Relaxed structures: ZrO2

In ZrO2, one Zr atom in 8 was replaced by Na, Lu or W. All runs used one cell of 24 atoms, in which the atoms and the lattice relaxed.

Na substituting for Zr in ZrO2 (P42/nmc), 1 in 8, spin-polarized, relaxed in r2SCAN (VASP):
{"group": "I-4m2", "cell": {"a": 7.391, "c": 10.164}, "sites": [["Na", "2b", 0, 0, 0.5], ["O", "8i", 0, 0.2216, 0.1421], ["O", "8i", 0, 0.253, 0.6631], ["O", "8i", 0, 0.2568, 0.8981], ["O", "8i", 0, 0.2817, 0.3858], ["Zr", "2a", 0, 0, 0], ["Zr", "4f", 0, 0.5, 0.507], ["Zr", "8h", 0.2398, 0.2602, 0.25]]}

Na substituting for Zr in ZrO2 (P42/nmc), 1 in 8, spin-polarized, relaxed in PBEsol (VASP):
{"group": "I-4m2", "cell": {"a": 7.324, "c": 10.152}, "sites": [["Na", "2b", 0, 0, 0.5], ["O", "8i", 0, 0.2243, 0.1419], ["O", "8i", 0, 0.2553, 0.8969], ["O", "8i", 0, 0.2555, 0.656], ["O", "8i", 0, 0.2798, 0.3832], ["Zr", "2a", 0, 0, 0], ["Zr", "4f", 0, 0.5, 0.5067], ["Zr", "8h", 0.2439, 0.2561, 0.25]]}

Lu substituting for Zr in ZrO2 (P42/nmc), 1 in 8, spin-polarized, relaxed in r2SCAN (VASP):
{"group": "I-4m2", "cell": {"a": 7.267, "c": 10.387}, "sites": [["Lu", "2a", 0, 0, 0], ["O", "8i", 0, 0.2314, 0.3515], ["O", "8i", 0, 0.2455, 0.8491], ["O", "8i", 0, 0.2559, 0.5998], ["O", "8i", 0, 0.2663, 0.1081], ["Zr", "2b", 0, 0, 0.5], ["Zr", "4f", 0, 0.5, 0.5012], ["Zr", "8h", 0.2486, 0.2514, 0.25]]}

Lu substituting for Zr in ZrO2 (P42/nmc), 1 in 8, spin-polarized, relaxed in PBEsol (VASP):
{"group": "I-4m2", "cell": {"a": 7.228, "c": 10.29}, "sites": [["Lu", "2a", 0, 0, 0], ["O", "8i", 0, 0.2326, 0.3547], ["O", "8i", 0, 0.2457, 0.8522], ["O", "8i", 0, 0.2562, 0.6032], ["O", "8i", 0, 0.2657, 0.1107], ["Zr", "2b", 0, 0, 0.5], ["Zr", "4f", 0, 0.5, 0.501], ["Zr", "8h", 0.2489, 0.2511, 0.25]]}

W substituting for Zr in ZrO2 (P42/nmc), 1 in 8, spin-polarized, relaxed in r2SCAN (VASP):
{"group": "I-4m2", "cell": {"a": 7.192, "c": 10.324}, "sites": [["O", "8i", 0, 0.2373, 0.1026], ["O", "8i", 0, 0.2412, 0.6042], ["O", "8i", 0, 0.2626, 0.8549], ["O", "8i", 0, 0.267, 0.3526], ["W", "2a", 0, 0, 0], ["Zr", "2b", 0, 0, 0.5], ["Zr", "4f", 0, 0.5, 0.0002], ["Zr", "8h", 0.2497, 0.2503, 0.75]]}

W substituting for Zr in ZrO2 (P42/nmc), 1 in 8, spin-polarized, relaxed in PBEsol (VASP):
{"group": "I-4m2", "cell": {"a": 7.162, "c": 10.215}, "sites": [["O", "8i", 0, 0.2352, 0.106], ["O", "8i", 0, 0.2392, 0.6082], ["O", "8i", 0, 0.2633, 0.8588], ["O", "8i", 0, 0.2695, 0.3557], ["W", "2a", 0, 0, 0], ["Zr", "2b", 0, 0, 0.5], ["Zr", "4f", 0, 0.5, 0.0004], ["Zr", "8h", 0.2497, 0.2503, 0.75]]}
